Trigonal Ba2SrTiSn2O9 from first principles

This crystal was modelled from Ba3TiSn2O9 (P-3m1) by replacing 33.3% of the Ba by Sr in an ordered pattern.

How was it computed?
r2SCAN: meta-GGA DFT (our DFT code), gave the structure
HSE06: hybrid DFT (our DFT code), relaxed for itself
PBEsol: plane-wave DFT (our DFT code), relaxed for itself

Computing times, on virtual CPUs of a shared AMD EPYC server
Method | k-points | One run
r2SCAN (our DFT code) | 5×5×4 | 49 s on 1 CPU
PBEsol (our DFT code) | 5×5×4 | 30 s on 1 CPU
r2SCAN-L (VASP) | 5×5×4 | not given
r2SCAN+D3(BJ)-ATM (our DFT code) | 5×5×4 | 23 s on 1 CPU
RS-DDH (our DFT code) | 3×3×2 | 55 s on 1 CPU
HSE06 (our DFT code) | 3×3×3 | 57 s on 1 CPU
One run is the wall time to compute the 15-atom cell from scratch, at fixed geometry with those k-points, plus any analysis of its bands, orbitals and charges, which differs between methods. One run of RS-DDH (our DFT code) leaves out the run for its permittivity. Semilocal runs correct the energies, forces and stresses of HSE06 (our DFT code) for a coarse k-mesh, and a single run's time leaves them out.

A static permittivity above about 25 can be sensitive to the pseudopotentials for Ba and Ti. Programs then differ by 10 to 40%, and two that agree can share an error. The HSE06 k-mesh is coarse, which can put its gap about 0.05 eV off.

What does the calculation predict?
Property | r2SCAN | HSE06 | PBEsol
Band gap (eV) | 3.47 | 4.63 | 2.87
Formation energy (eV/atom) | −2.780 | −2.579 | −2.609
Volume per atom (Å³) | 13.39 | 13.28 | 13.27
Mean static permittivity | 35.9 | n/a | 47.5

In r2SCAN the gap is indirect; the valence edge is mainly O p. In VASP, PBEsol gives a mean static permittivity of 43.5 (while in our DFT code it gives 47.5).

What is known of its stability?
At 0 K, r2SCAN finds it unstable, with imaginary vibration at the zone centre (down to 35i cm⁻¹).

Where are the atoms?
The crystal is trigonal (P-3m1). Its primitive cell in extended XYZ format, in Å:
15
Lattice="5.7471 0 0 -2.8736 4.9771 0 0 0 7.0216" pbc="T T T"
O 2.874 0 0
O -1.437 2.489 0
O 1.437 2.489 0
O -1.484 4.175 4.666
O 4.357 0.803 2.355
O 0 1.605 4.666
O 2.874 3.372 2.355
O 1.484 4.175 4.666
O 1.39 0.803 2.355
Ti 0 0 3.511
Sn 0 3.318 5.825
Sn 2.874 1.659 1.197
Sr 0 0 0
Ba 0 3.318 2.341
Ba 2.874 1.659 4.681